NbTaSi2 (Pmmm)

NbTaSi2 was derived from ZrTiSi2 (Pmm2; itself made from TiSi by substitution) by replacing Zr by V, then replacing Ti by Ta, then replacing V by Nb.

How was it computed?
VASP relaxed the cell in LDA, with PBE PAW potentials (Si, Nb_sv, Ta_pv), a 500 eV cutoff, Gaussian smearing of 0.1 eV. A copy was also relaxed with the machine-learned potential PET-OMat-S and LAK (VASP).

Computing times, on virtual CPUs of a shared server
Method | k-points | One run
LDA (VASP) | 12×11×9 | 1.8 min on 1 CPU
LAK (VASP) | 12×11×9 | 2.2 min on 4 CPUs
PET-OMat-S | n/a | under 1 s on 1 CPU
One run is the wall time to compute the 4-atom cell from scratch, at fixed geometry with those k-points, plus any analysis of its bands, orbitals and charges, which differs between methods.

A machine-learned potential finds that this structure, once disturbed, distorts and gains at least 57 meV per atom. The density of states is a broadened average over interpolated bands, and can be 20% or more from the value at the Fermi level itself. The Fermi velocity is from interpolated bands, which at times puts it 10 to 20% too low.

Where are the atoms?
The crystal is orthorhombic, Pmmm (No. 47), with a = 3.506 Å, b = 3.756 Å, c = 4.615 Å. Its sites are Si 1g (0, 1/2, 1/2), 1f (1/2, 1/2, 0); Ta 1d (1/2, 0, 1/2); Nb 1a (0, 0, 0).

What does the calculation predict?
Property | LDA | PET-OMat-S | LAK
Formation energy (eV/atom) | −0.333 | −0.261 | −0.219
Volume per atom (Å³) | 15.20 | 15.93 | 15.98
Bulk modulus (GPa) | n/a | 165 | n/a
Density of states at E_F (states/eV per atom) | 0.47 | n/a | 0.43
Highest phonon at Γ (cm⁻¹) | 408 | 383 | n/a
Mean Fermi velocity (10⁵ m/s) | 7.3 | n/a | 7.9

It has no band gap in LDA, and the states at the Fermi level are mainly Nb d and Ta d.

What is known of its stability?
At 0 K, LDA finds it unstable, with imaginary vibration at the zone centre (down to 89i cm⁻¹).